Relaxed structures: NiC3P4

In NiC3P4 at 4 GPa, every P atom was replaced by N or Sb. Each began in the structure of NiC3P4, and the atoms and the lattice relaxed at 4 GPa within its symmetry.

NiC3P4 (I-42m), at 4 GPa, relaxed in rev-vdW-DF2 (CP2K):
{"group": "I-42m", "cell": {"a": 4.497, "c": 8.882}, "sites": [["C", "2b", 0, 0, 0.5], ["C", "4d", 0, 0.5, 0.25], ["Ni", "2a", 0, 0, 0], ["P", "8i", 0.2381, 0.2381, 0.3749]]}

NiC3N4 (I-42m), at 4 GPa, relaxed in PBE (VASP):
{"group": "I-42m", "cell": {"a": 3.787, "c": 7.176}, "sites": [["C", "2b", 0, 0, 0.5], ["C", "4d", 0, 0.5, 0.25], ["N", "8i", 0.2123, 0.2123, 0.3641], ["Ni", "2a", 0, 0, 0]]}

NiC3N4 (I-42m), at 4 GPa, relaxed in rev-vdW-DF2 (CP2K):
{"group": "I-42m", "cell": {"a": 3.792, "c": 7.167}, "sites": [["C", "2b", 0, 0, 0.5], ["C", "4d", 0, 0.5, 0.25], ["N", "8i", 0.2127, 0.2127, 0.3645], ["Ni", "2a", 0, 0, 0]]}

NiC3Sb4 (I-42m), at 4 GPa, relaxed in PBE (VASP):
{"group": "I-42m", "cell": {"a": 5.274, "c": 10.275}, "sites": [["C", "2b", 0, 0, 0.5], ["C", "4d", 0, 0.5, 0.25], ["Ni", "2a", 0, 0, 0], ["Sb", "8i", 0.2425, 0.2425, 0.3757]]}

NiC3Sb4 (I-42m), at 4 GPa, relaxed in rev-vdW-DF2 (CP2K):
{"group": "I-42m", "cell": {"a": 5.309, "c": 10.341}, "sites": [["C", "2b", 0, 0, 0.5], ["C", "4d", 0, 0.5, 0.25], ["Ni", "2a", 0, 0, 0], ["Sb", "8i", 0.2423, 0.2423, 0.3759]]}
